Relaxed structures: W3Mo5

One point defect at a time was put into W3Mo5: Mo-on-W antisite (next to 4 Mo and 4 W); W vacancy (next to 5 Mo and 3 W). The perfect cell has 32 atoms. Its lattice was held, and the atoms relaxed.

A neutral Mo-on-W antisite (next to 4 Mo and 4 W) in W3Mo5 (C2/m), 32-atom cell, relaxed in PBEsol (VASP):
{"group": "C2/m", "cell": {"a": 13.706, "b": 8.882, "c": 10.433, "beta": 128.66}, "sites": [["Mo", "2a", 0, 0, 0], ["Mo", "2b", 0, 0.5, 0], ["Mo", "2c", 0, 0, 0.5], ["Mo", "4i", 0.25, 0, 0.7502], ["Mo", "8j", 0.0621, 0.2497, 0.6873], ["Mo", "8j", 0.0621, 0.25, 0.1871], ["Mo", "8j", 0.1878, 0.2502, 0.0628], ["Mo", "8j", 0.1879, 0.2499, 0.5629], ["W", "2d", 0, 0.5, 0.5], ["W", "4i", 0.1246, 0, 0.375], ["W", "4i", 0.1247, 0.5, 0.8748], ["W", "4i", 0.1252, 0, 0.8754], ["W", "4i", 0.1254, 0.5, 0.375], ["W", "4i", 0.2497, 0, 0.2498]]}

A neutral W vacancy (next to 5 Mo and 3 W) in W3Mo5 (C2/m), 32-atom cell, relaxed in PBEsol (VASP):
31
Lattice="-4.2745 -4.4409 -5.3565 -4.2745 4.4409 -5.3565 6.1587 4.4409 -5.344" pbc="T T T"
Mo -4.293 2.239 -12.744
W -0.507 4.441 -12.051
Mo -1.903 2.196 -11.344
W 1.875 0 -10.699
Mo 1.861 4.441 -10.692
Mo -4.745 2.214 -10.032
Mo 0.45 2.209 -10.034
Mo 0.45 6.673 -10.034
W -6.175 0 -9.366
W -0.958 4.441 -9.363
Mo -2.37 2.209 -8.695
Mo 2.825 2.22 -8.701
Mo 2.825 6.662 -8.701
Mo -3.793 0 -8.034
W 1.396 0 -8.026
W -3.782 4.441 -8.04
Mo 1.425 4.441 -8.011
Mo -5.235 -2.222 -7.363
Mo -5.235 2.222 -7.363
Mo -0.019 2.202 -7.387
W -1.434 0 -6.72
W -1.41 4.441 -6.669
W 3.789 4.441 -6.669
Mo -2.843 -2.216 -6.025
Mo -2.843 2.216 -6.025
Mo 2.372 2.245 -5.987
W 0.932 0 -5.364
Mo 0.962 4.441 -5.351
Mo -0.47 2.227 -4.676
W -1.902 0 -4.023
Mo 1.904 2.232 -3.339
